Relaxed structures: PdSn

Films of PdSn with (100) faces were cut to different thicknesses. Each has the bulk's composition, and bare surfaces. The in-plane lattice was held at the bulk's, and all atoms relaxed.

The (100) surface of PdSn (Pnma), 6.1 Å film, relaxed in r2SCAN (VASP):
8
Lattice="3.9168 0 0 0 6.4767 0 0 0 18.337" pbc="T T F"
Sn 2.938 4.53 6.471
Pd 2.938 0.706 7.761
Pd 0.979 5.257 8.069
Sn 0.979 2.461 8.258
Sn 2.938 5.699 10.079
Pd 2.938 2.018 10.268
Pd 0.979 3.945 10.576
Sn 0.979 1.291 11.866

The (100) surface of PdSn (Pnma), 6.1 Å film, relaxed in PBEsol (VASP):
8
Lattice="3.9323 0 0 0 6.2994 0 0 0 18.337" pbc="T T F"
Sn 2.949 4.329 6.548
Pd 2.949 0.718 7.725
Pd 0.983 5.165 8.09
Sn 0.983 2.387 8.298
Sn 2.949 5.537 10.039
Pd 2.949 2.015 10.247
Pd 0.983 3.868 10.612
Sn 0.983 1.179 11.789

The (100) surface of PdSn (Pnma), 9.1 Å film, relaxed in r2SCAN (VASP):
12
Lattice="3.9168 0 0 0 6.4767 0 0 0 21.3805" pbc="T T F"
Sn 2.938 3.897 6.53
Pd 2.938 1.25 7.631
Pd 0.979 5.336 7.74
Sn 0.979 2.66 8.679
Sn 2.938 5.893 9.564
Pd 2.938 2.086 10.616
Pd 0.979 4.391 10.765
Sn 0.979 0.584 11.816
Sn 2.938 3.817 12.702
Pd 2.938 1.141 13.64
Pd 0.979 5.227 13.75
Sn 0.979 2.58 14.851

The (100) surface of PdSn (Pnma), 9.1 Å film, relaxed in PBEsol (VASP):
12
Lattice="3.9323 0 0 0 6.2994 0 0 0 21.3805" pbc="T T F"
Sn 2.949 3.862 6.589
Pd 2.949 1.182 7.628
Pd 0.983 5.268 7.785
Sn 0.983 2.562 8.678
Sn 2.949 5.694 9.599
Pd 2.949 2.051 10.589
Pd 0.983 4.249 10.792
Sn 0.983 0.606 11.782
Sn 2.949 3.737 12.702
Pd 2.949 1.032 13.596
Pd 0.983 5.117 13.753
Sn 0.983 2.437 14.791

The (100) surface of PdSn (Pnma), 12.2 Å film, relaxed in r2SCAN (VASP):
16
Lattice="3.9168 0 0 0 6.4767 0 0 0 24.4241" pbc="T T F"
Sn 2.938 3.938 6.478
Pd 2.938 1.256 7.664
Pd 0.979 5.388 7.658
Sn 0.979 2.681 8.682
Sn 2.938 5.802 9.491
Pd 2.938 1.977 10.61
Pd 0.979 4.365 10.803
Sn 0.979 0.501 11.787
Sn 2.938 3.74 12.637
Pd 2.938 1.127 13.621
Pd 0.979 5.215 13.814
Sn 0.979 2.563 14.933
Sn 2.938 5.92 15.742
Pd 2.938 2.149 16.766
Pd 0.979 4.494 16.76
Sn 0.979 0.699 17.947

The (100) surface of PdSn (Pnma), 12.2 Å film, relaxed in PBEsol (VASP):
16
Lattice="3.9323 0 0 0 6.2994 0 0 0 24.4241" pbc="T T F"
Sn 2.949 3.893 6.542
Pd 2.949 1.169 7.669
Pd 0.983 5.295 7.728
Sn 0.983 2.57 8.674
Sn 2.949 5.599 9.546
Pd 2.949 1.946 10.591
Pd 0.983 4.206 10.827
Sn 0.983 0.52 11.773
Sn 2.949 3.67 12.651
Pd 2.949 1.056 13.597
Pd 0.983 5.096 13.833
Sn 0.983 2.449 14.878
Sn 2.949 5.72 15.75
Pd 2.949 2.145 16.696
Pd 0.983 4.319 16.755
Sn 0.983 0.743 17.882
